Relaxed structures: BaAu2GaGe

In BaAu2GaGe, every Au atom was replaced by Cu, Zn or Ag. Each began in the structure of BaAu2GaGe, and the atoms and the lattice relaxed within its symmetry.

BaAu2GaGe (I-4m2), relaxed in PBEsol (our DFT code):
{"group": "I-4m2", "cell": {"a": 4.586, "c": 10.675}, "sites": [["Au", "4e", 0, 0, 0.3681], ["Ba", "2a", 0, 0, 0], ["Ga", "2d", 0, 0.5, 0.75], ["Ge", "2c", 0, 0.5, 0.25]]}

BaAu2GaGe (I-4m2), relaxed in MS-PBEl (VASP):
{"group": "I-4m2", "cell": {"a": 4.605, "c": 10.836}, "sites": [["Au", "4e", 0, 0, 0.3671], ["Ba", "2a", 0, 0, 0], ["Ga", "2d", 0, 0.5, 0.75], ["Ge", "2c", 0, 0.5, 0.25]]}

BaCu2GaGe (I-4m2), relaxed in r2SCAN (our DFT code):
{"group": "I-4m2", "cell": {"a": 4.355, "c": 10.941}, "sites": [["Ba", "2a", 0, 0, 0], ["Cu", "4e", 0, 0, 0.3611], ["Ga", "2d", 0, 0.5, 0.75], ["Ge", "2c", 0, 0.5, 0.25]]}

BaZn2GaGe (I-4m2), relaxed in r2SCAN (our DFT code):
{"group": "I-4m2", "cell": {"a": 4.455, "c": 11.031}, "sites": [["Ba", "2a", 0, 0, 0], ["Ga", "2d", 0, 0.5, 0.75], ["Ge", "2c", 0, 0.5, 0.25], ["Zn", "4e", 0, 0, 0.3809]]}

BaZn2GaGe (I-4m2), relaxed in MS-PBEl (VASP):
{"group": "I-4m2", "cell": {"a": 4.456, "c": 11.11}, "sites": [["Ba", "2a", 0, 0, 0], ["Ga", "2d", 0, 0.5, 0.75], ["Ge", "2c", 0, 0.5, 0.25], ["Zn", "4e", 0, 0, 0.3814]]}

BaAg2GaGe (I-4m2), relaxed in r2SCAN (our DFT code):
{"group": "I-4m2", "cell": {"a": 4.682, "c": 10.893}, "sites": [["Ag", "4e", 0, 0, 0.3679], ["Ba", "2a", 0, 0, 0], ["Ga", "2d", 0, 0.5, 0.75], ["Ge", "2c", 0, 0.5, 0.25]]}

BaAg2GaGe (I-4m2), relaxed in MS-PBEl (VASP):
{"group": "I-4m2", "cell": {"a": 4.642, "c": 11.05}, "sites": [["Ag", "4e", 0, 0, 0.3685], ["Ba", "2a", 0, 0, 0], ["Ga", "2d", 0, 0.5, 0.75], ["Ge", "2c", 0, 0.5, 0.25]]}

BaZn2GaGe (I-4m2), held on the lattice of BaAu2GaGe, relaxed in PBEsol (our DFT code):
{"group": "I-4m2", "cell": {"a": 4.586, "c": 10.675}, "sites": [["Ba", "2a", 0, 0, 0], ["Ga", "2d", 0, 0.5, 0.75], ["Ge", "2c", 0, 0.5, 0.25], ["Zn", "4e", 0, 0, 0.3787]]}

BaZn2GaGe (I-4m2), held on the lattice of BaAu2GaGe, relaxed in r2SCAN (our DFT code):
{"group": "I-4m2", "cell": {"a": 4.63, "c": 10.806}, "sites": [["Ba", "2a", 0, 0, 0], ["Ga", "2d", 0, 0.5, 0.75], ["Ge", "2c", 0, 0.5, 0.25], ["Zn", "4e", 0, 0, 0.3776]]}

BaZn2GaGe (I-4m2), held on the lattice of BaAu2GaGe, relaxed in MS-PBEl (VASP):
{"group": "I-4m2", "cell": {"a": 4.604, "c": 10.836}, "sites": [["Ba", "2a", 0, 0, 0], ["Ga", "2d", 0, 0.5, 0.75], ["Ge", "2c", 0, 0.5, 0.25], ["Zn", "4e", 0, 0, 0.3765]]}
